Trigonal Cd5ZnSe5Te from first principles

The starting structure is that of CdSe (P6_3mc), with 1/6 of the Cd replaced by Zn and 1/6 of the Se replaced by Te in one ordered arrangement.

The geometry is from r2SCAN (VASP, 450 eV cutoff) under symmetry constraints. Single-point runs followed with the hybrid HSE06 (VASP). Values from PBEsol (Quantum ESPRESSO) follow a separate relaxation.

Computing times, on virtual CPUs of a shared Intel Xeon server
Method | k-points | One run
r2SCAN (VASP) | 4×4×3 | not given
r2SCAN (GPAW) | 4×4×3 | 3.6 min on 6 CPUs
PBEsol (Quantum ESPRESSO) | 4×4×3 | not given
mBJ (VASP) | 4×4×3 | not given
HLE17 (VASP) | 4×4×3 | not given
ωB97X (VASP) | 2×2×2 | not given
HSE06 (VASP) | 2×2×2 | not given
One run is the wall time to compute the 12-atom cell from scratch, at fixed geometry with those k-points, plus any analysis of its bands, orbitals and charges, which differs between methods.

Spin-orbit coupling is left out of the properties listed below, though the crystal holds Te.

data_Cd5ZnSe5Te
_symmetry_space_group_name_H-M 'P3'
_symmetry_Int_Tables_number 143
_cell_length_a 7.5
_cell_length_b 7.5
_cell_length_c 7.079
_cell_angle_alpha 90
_cell_angle_beta 90
_cell_angle_gamma 120
loop_
_atom_site_label
_atom_site_fract_x
_atom_site_fract_y
_atom_site_fract_z
Zn1 0 0 0.001
Se1 0.3145 0.3095 0.8826
Se2 0 0 0.3496
Se3 0.6667 0.3333 0.3777
Cd1 0.3264 0.3105 0.507
Cd2 0.3333 0.6667 0.9789
Cd3 0.6667 0.3333 0.001
Te1 0.3333 0.6667 0.3781

At 0 K, the machine-learned potential PET-OMat-S finds no imaginary vibration at the zone centre.

Property | Method and value
Band gap (eV) | r2SCAN gives 1.05, HSE06 gives 1.52, PBEsol gives 0.47
Formation energy (eV/atom) | r2SCAN gives −0.720, PBEsol gives −0.527
Volume per atom (Å³) | r2SCAN gives 28.74, PBEsol gives 28.07
Harmonic-mean electron mass (m_e) | r2SCAN gives 0.099

In r2SCAN the gap is direct; the valence edge is mainly Se p and Te p; the conduction edge is mainly Cd s and Se s. ωB97X typically makes a semiconductor's gap 4.2 eV too wide. The hybrid ωB97X in the program VASP disagrees on the band gap, giving 5.62 eV.